Crystal record: Au2GeO3 (Imm2)

Au2GeO3 was built from Cu2GeO3 (Imm2) by replacing Cu by Au.

r2SCAN: meta-GGA DFT (our DFT code), gave the structure
PBEsol: plane-wave DFT (our DFT code), relaxed for itself
RPA@r2SCAN: random-phase approximation (VASP), at the r2SCAN geometry
MACE-MPA-0: machine-learned potential, relaxed for itself

Computing times, on virtual CPUs of a shared Intel Xeon server
Method | k-points | One run
r2SCAN (our DFT code) | 10×10×10 | 4.2 min on 1 CPU
r2SCAN (VASP) | 10×10×10 | not given
PBEsol (our DFT code) | 10×10×10 | 2.6 min on 1 CPU
r2SCAN+D3(BJ)-ATM (our DFT code) | 10×10×10 | 3 min on 1 CPU
HSE06 (our DFT code) | 10×10×10 | 1.9 min on 12 CPUs
RPA@r2SCAN (VASP) | n/a | not given
MACE-MPA-0 | n/a | 2.6 s on 1 CPU
One run is the wall time to compute the 6-atom cell from scratch, at fixed geometry with those k-points, plus any analysis of its bands, orbitals and charges, which differs between methods. The RPA's time for a cell covers about twenty starts of its program, on the primitive cell and several k-meshes, which count as one run.

A machine-learned potential finds that this structure, once disturbed, distorts and gains at least 80 meV per atom. The RPA's numerical error is about 5 meV per atom in a crystal with a clear gap and 15 in one without, or at times three times that, so it doesn't resolve smaller differences. The density of states is a broadened average over interpolated bands, and can be 20% or more from the value at the Fermi level itself.

Property | Method and value
Formation energy (eV/atom) | r2SCAN gives −0.572, PBEsol gives −0.499, RPA@r2SCAN gives −0.563, MACE-MPA-0 gives −0.648
Volume per atom (Å³) | r2SCAN gives 15.09, PBEsol gives 14.75, MACE-MPA-0 gives 15.92
Density of states at E_F (states/eV per atom) | r2SCAN gives 0.08, PBEsol gives 0.15

It has no band gap in r2SCAN, and the states at the Fermi level are mainly Au d and O p.

At 0 K, MACE-MPA-0 finds it unstable, with imaginary vibration at the zone centre (down to 109i cm⁻¹).

data_Au2GeO3
_symmetry_space_group_name_H-M 'Imm2'
_symmetry_Int_Tables_number 44
_cell_length_a 2.972
_cell_length_b 12.196
_cell_length_c 4.995
_cell_angle_alpha 90
_cell_angle_beta 90
_cell_angle_gamma 90
loop_
_atom_site_label
_atom_site_fract_x
_atom_site_fract_y
_atom_site_fract_z
O1 0 0.5 0.3241
O2 0 0.1176 0.2253
Au1 0 0.2615 0.9807
Ge1 0 0 0.0215